Relaxed structures: In3Al2N4As

In In3Al2N4As, a fraction x of the N atoms was replaced by P. Every composition used one cell of 20 atoms with 8 of these sites, and the atoms and the lattice relaxed.

In3Al2N4As (Cm), relaxed in r2SCAN (VASP):
{"group": "Cm", "cell": {"a": 6.104, "b": 3.519, "c": 14.735, "beta": 97.97}, "sites": [["Al", "2a", 0.3095, 0.5, 0.4291], ["Al", "2a", 0.4978, 0.5, 0.9926], ["As", "2a", 0.4499, 0, 0.35], ["In", "2a", 0.1025, 0.5, 0.8077], ["In", "2a", 0.2028, 0, 0.6089], ["In", "2a", 0.3904, 0, 0.1713], ["N", "2a", 0.0403, 0, 0.1205], ["N", "2a", 0.1528, 0.5, 0.9582], ["N", "2a", 0.252, 0, 0.7558], ["N", "2a", 0.3519, 0.5, 0.5558]]}

In3Al2N4As (Cm), relaxed in PBEsol (VASP):
{"group": "Cm", "cell": {"a": 6.072, "b": 3.508, "c": 14.767, "beta": 97.86}, "sites": [["Al", "2a", 0.0029, 0, 0.0086], ["Al", "2a", 0.1897, 0, 0.5693], ["As", "2a", 0.0505, 0.5, 0.6516], ["In", "2a", 0.1102, 0.5, 0.8304], ["In", "2a", 0.2965, 0.5, 0.3896], ["In", "2a", 0.3972, 0, 0.1919], ["N", "2a", 0.1476, 0, 0.4427], ["N", "2a", 0.2478, 0.5, 0.2436], ["N", "2a", 0.3473, 0, 0.042], ["N", "2a", 0.4602, 0.5, 0.8802]]}

In3Al2PN3As (Pm), relaxed in PBEsol (VASP) (doubtful: the cells may differ in a second way, such as a distortion that only some of them made, so their differences needn't come from the stated change):
{"group": "Pm", "cell": {"a": 6.574, "b": 3.723, "c": 14.673, "beta": 91.61}, "sites": [["Al", "1a", 0.802, 0, 0.4067], ["Al", "1a", 0.9608, 0, 0.9678], ["Al", "1b", 0.328, 0.5, 0.4315], ["Al", "1b", 0.6811, 0.5, 0.9955], ["As", "1a", 0.4649, 0, 0.347], ["As", "1b", 0.9937, 0.5, 0.3587], ["In", "1a", 0.1975, 0, 0.617], ["In", "1a", 0.5121, 0, 0.162], ["In", "1a", 0.5243, 0, 0.8187], ["In", "1b", 0.0032, 0.5, 0.7958], ["In", "1b", 0.6331, 0.5, 0.6215], ["In", "1b", 0.9717, 0.5, 0.1844], ["N", "1a", 0.1892, 0, 0.7677], ["N", "1a", 0.6489, 0, 0.9611], ["N", "1b", 0.3294, 0.5, 0.5606], ["N", "1b", 0.6608, 0.5, 0.1247], ["N", "1b", 0.6613, 0.5, 0.7668], ["N", "1b", 0.9582, 0.5, 0.9409], ["P", "1a", 0.1453, 0, 0.1079], ["P", "1a", 0.8346, 0, 0.5638]]}

In3Al2P2N2As (Pm), relaxed in PBEsol (VASP):
{"group": "Pm", "cell": {"a": 6.569, "b": 3.798, "c": 15.634, "beta": 97.6}, "sites": [["Al", "1a", 0.0362, 0, 0.985], ["Al", "1a", 0.7996, 0, 0.404], ["Al", "1b", 0.321, 0.5, 0.4247], ["Al", "1b", 0.4587, 0.5, 0.006], ["As", "1a", 0.4462, 0, 0.353], ["As", "1b", 0.964, 0.5, 0.3505], ["In", "1a", 0.2233, 0, 0.5873], ["In", "1a", 0.4169, 0, 0.1852], ["In", "1a", 0.6267, 0, 0.8042], ["In", "1b", 0.0811, 0.5, 0.811], ["In", "1b", 0.6802, 0.5, 0.6186], ["In", "1b", 0.8525, 0.5, 0.1801], ["N", "1b", 0.1572, 0.5, 0.9573], ["N", "1b", 0.36, 0.5, 0.5465], ["N", "1b", 0.5248, 0.5, 0.1306], ["N", "1b", 0.7525, 0.5, 0.7592], ["P", "1a", 0.0475, 0, 0.1319], ["P", "1a", 0.2554, 0, 0.7482], ["P", "1a", 0.653, 0, 0.9643], ["P", "1a", 0.8433, 0, 0.5525]]}

In6Al4P7NAs2 (Pm), unstable to distortion according to a learned potential, relaxed in PBEsol (VASP):
{"group": "Pm", "cell": {"a": 6.924, "b": 3.997, "c": 16.524, "beta": 97.86}, "sites": [["Al", "1a", 0.7955, 0, 0.4044], ["Al", "1a", 0.9527, 0, 0.9911], ["Al", "1b", 0.3038, 0.5, 0.3982], ["Al", "1b", 0.5406, 0.5, 0.9895], ["As", "1a", 0.4497, 0, 0.3451], ["As", "1b", 0.9511, 0.5, 0.3579], ["In", "1a", 0.2033, 0, 0.6005], ["In", "1a", 0.3935, 0, 0.1825], ["In", "1a", 0.6062, 0, 0.8232], ["In", "1b", 0.1011, 0.5, 0.8086], ["In", "1b", 0.6955, 0.5, 0.606], ["In", "1b", 0.9032, 0.5, 0.1995], ["N", "1a", 0.6638, 0, 0.9594], ["P", "1a", 0.0355, 0, 0.1355], ["P", "1a", 0.2577, 0, 0.7546], ["P", "1a", 0.8459, 0, 0.5487], ["P", "1b", 0.1493, 0.5, 0.9618], ["P", "1b", 0.3489, 0.5, 0.5415], ["P", "1b", 0.5576, 0.5, 0.1318], ["P", "1b", 0.7448, 0.5, 0.7602]]}

In3Al2P4As (Cm), relaxed in r2SCAN (VASP):
{"group": "Cm", "cell": {"a": 7.066, "b": 4.08, "c": 16.828, "beta": 98.04}, "sites": [["Al", "2a", 0.0003, 0, 0.0004], ["Al", "2a", 0.3005, 0.5, 0.4016], ["As", "2a", 0.4516, 0, 0.3549], ["In", "2a", 0.1016, 0.5, 0.805], ["In", "2a", 0.1991, 0, 0.5976], ["In", "2a", 0.399, 0, 0.1965], ["P", "2a", 0.0474, 0, 0.1418], ["P", "2a", 0.1531, 0.5, 0.9589], ["P", "2a", 0.25, 0, 0.7503], ["P", "2a", 0.3475, 0.5, 0.543]]}

In3Al2P4As (Cm), relaxed in PBEsol (VASP):
{"group": "Cm", "cell": {"a": 7.05, "b": 4.07, "c": 16.77, "beta": 98.05}, "sites": [["Al", "2a", 0, 0, 0.0001], ["Al", "2a", 0.1994, 0, 0.5983], ["As", "2a", 0.0484, 0.5, 0.6454], ["In", "2a", 0.1012, 0.5, 0.8038], ["In", "2a", 0.3007, 0.5, 0.4021], ["In", "2a", 0.3985, 0, 0.195], ["P", "2a", 0.1522, 0, 0.4564], ["P", "2a", 0.2499, 0.5, 0.2495], ["P", "2a", 0.3471, 0, 0.0412], ["P", "2a", 0.4526, 0.5, 0.8581]]}
